Relaxed structures from a DFT study of C on Se's site in ZnSe (F-43m)

They can include metastable forms and reference structures, such as a clean host or a free molecule. Learned potentials proposed many of the starting structures, and made any amorphous part.

A periodic cell (CSe26Zn27, charge -1, net moment 1 μB), relaxed in DD-RSH-CAM:
54
Lattice="-8.4998 0 8.4998 0 8.4998 8.4998 -8.4998 8.4998 0" pbc="T T T"
Zn -8.513 5.689 2.842
Zn -11.269 8.512 2.824
Se -7.056 7.09 4.227
Se -9.811 9.978 4.153
Se -4.239 4.234 4.252
Zn -8.496 8.509 5.617
Zn -8.521 2.829 5.702
Zn -11.327 5.675 5.668
Zn -5.671 5.66 5.671
Zn -14.162 8.511 5.715
Zn -11.331 11.292 5.666
Se -7.085 4.232 7.122
Se -9.934 7.131 7.074
Se -4.243 7.076 7.084
Se -7.077 9.917 7.072
Se -9.919 12.732 7.08
Se -12.847 9.978 7.182
Zn -11.279 2.829 8.486
Zn -14.146 5.688 8.491
Zn -8.525 5.689 8.478
Zn -11.39 8.512 8.509
Zn -5.66 8.509 8.498
Zn -8.491 11.332 8.505
Zn -11.335 14.16 8.515
Zn -16.736 8.691 8.714
Zn -14.514 11.215 8.807
Se -9.85 4.216 9.93
Se -7.079 7.086 9.917
C -15.578 9.809 9.916
Se -9.925 9.917 9.919
Se -4.231 9.918 9.914
Se -12.803 12.719 9.908
Se -7.08 12.757 9.917
Se -9.873 15.604 9.878
Se -12.787 7.105 9.956
Zn -16.645 11.214 11.031
Zn -14.419 8.694 11.12
Zn -11.325 5.66 11.313
Zn -8.498 8.509 11.335
Zn -11.376 11.328 11.348
Zn -5.667 11.332 11.326
Zn -14.132 14.192 11.356
Se -9.915 7.074 12.747
Se -12.79 9.86 12.711
Se -15.569 12.734 12.714
Se -7.079 9.919 12.762
Se -9.924 12.736 12.752
Se -12.721 15.629 12.764
Zn -14.137 11.33 14.134
Zn -11.327 8.525 14.167
Zn -16.99 14.161 14.161
Se -9.865 9.858 15.629
Se -12.73 12.737 15.584
Se -15.599 15.588 15.605

A periodic cell (CSe26Zn27, charge -1, net moment 1 μB), relaxed in HSE06:
54
Lattice="-8.4998 0 8.4998 0 8.4998 8.4998 -8.4998 8.4998 0" pbc="T T T"
Zn -2.833 5.662 2.836
Zn -8.497 5.68 2.866
Zn -11.323 8.499 2.854
Se -7.034 7.112 4.202
Se -9.846 9.964 4.152
Se -4.249 4.23 4.262
Zn -8.493 8.508 5.584
Zn -11.333 5.667 5.67
Zn -5.693 5.661 5.678
Zn -11.334 11.293 5.67
Zn -8.496 2.825 5.763
Zn -14.177 8.51 5.757
Se -9.91 7.111 7.057
Se -4.25 7.076 7.086
Se -7.084 9.913 7.051
Se -9.917 12.73 7.079
Se -7.037 4.202 7.17
Se -12.822 9.968 7.188
Zn -8.504 5.675 8.464
Zn -11.348 8.504 8.486
Zn -5.676 8.509 8.492
Zn -8.49 11.322 8.498
Zn -11.335 14.16 8.505
Zn -16.821 8.694 8.842
Zn -14.411 11.191 8.921
Se -9.911 4.236 9.886
Se -12.754 7.079 9.912
Se -7.083 7.084 9.92
C -15.579 9.825 9.919
Se -9.915 9.914 9.927
Se -4.251 9.913 9.916
Se -7.084 12.744 9.922
Se -9.912 15.577 9.93
Se -12.756 12.735 9.955
Zn -8.267 2.688 10.921
Zn -14.347 8.691 11.007
Zn -8.492 8.51 11.348
Zn -5.678 11.322 11.342
Zn -11.333 11.327 11.382
Zn -14.163 14.175 11.373
Se -12.787 9.853 12.692
Se -15.624 12.702 12.673
Se -9.915 7.077 12.757
Se -7.085 9.915 12.792
Se -9.892 12.732 12.79
Se -12.759 15.609 12.788
Zn -14.171 11.324 14.081
Zn -11.333 8.528 14.171
Zn -16.972 14.16 14.162
Se -12.774 12.735 15.554
Se -15.633 15.613 15.64
Se -9.876 9.85 15.654
Zn -11.336 11.326 16.956
Zn -14.173 14.181 16.976

A periodic cell (CSe26Zn27, charge -1, net moment 1 μB), relaxed in DD-RSH-CAM:
54
Lattice="-8.4998 0 8.4998 0 8.4998 8.4998 -8.4998 8.4998 0" pbc="T T T"
Zn -8.338 8.672 0.354
Zn -2.832 5.662 2.83
Zn -8.497 5.669 2.866
Zn -11.33 8.498 2.853
Se -9.853 9.972 4.141
Se -7.024 7.115 4.179
Se -4.25 4.237 4.255
Zn -8.486 8.513 5.562
Zn -5.695 5.661 5.67
Zn -11.332 11.297 5.66
Zn -8.481 2.819 5.769
Zn -14.18 8.517 5.761
Se -9.899 7.115 7.032
Se -7.085 9.913 7.042
Se -4.253 7.077 7.077
Se -9.913 12.735 7.068
Se -7.021 4.2 7.179
Se -12.811 9.976 7.18
Zn -8.502 5.68 8.453
Zn -2.832 5.662 8.492
Zn -11.34 8.502 8.471
Zn -5.677 8.51 8.483
Zn -8.49 11.327 8.487
Zn -14.369 11.189 8.918
Se -9.922 4.25 9.867
Se -12.744 7.069 9.891
Se -7.082 7.083 9.911
C -15.576 9.848 9.911
Se -9.912 9.915 9.913
Se -4.253 9.912 9.911
Se -7.083 12.746 9.913
Se -9.919 15.568 9.936
Se -12.743 12.75 9.952
Zn -8.307 2.683 10.9
Zn -14.328 8.671 10.98
Zn -8.489 8.511 11.337
Zn -5.675 11.327 11.336
Zn -11.325 11.33 11.372
Zn -14.163 14.177 11.366
Se -15.641 12.697 12.643
Se -9.909 7.077 12.747
Se -12.786 9.854 12.671
Se -7.081 9.914 12.781
Se -9.883 12.721 12.799
Se -12.77 15.613 12.793
Zn -14.184 11.319 14.056
Zn -11.331 8.527 14.163
Zn -16.968 14.16 14.152
Zn -11.334 14.164 14.161
Se -12.783 12.724 15.527
Se -15.638 15.616 15.646
Se -9.874 9.851 15.658
Zn -11.344 11.328 16.949
Zn -14.169 14.171 16.962
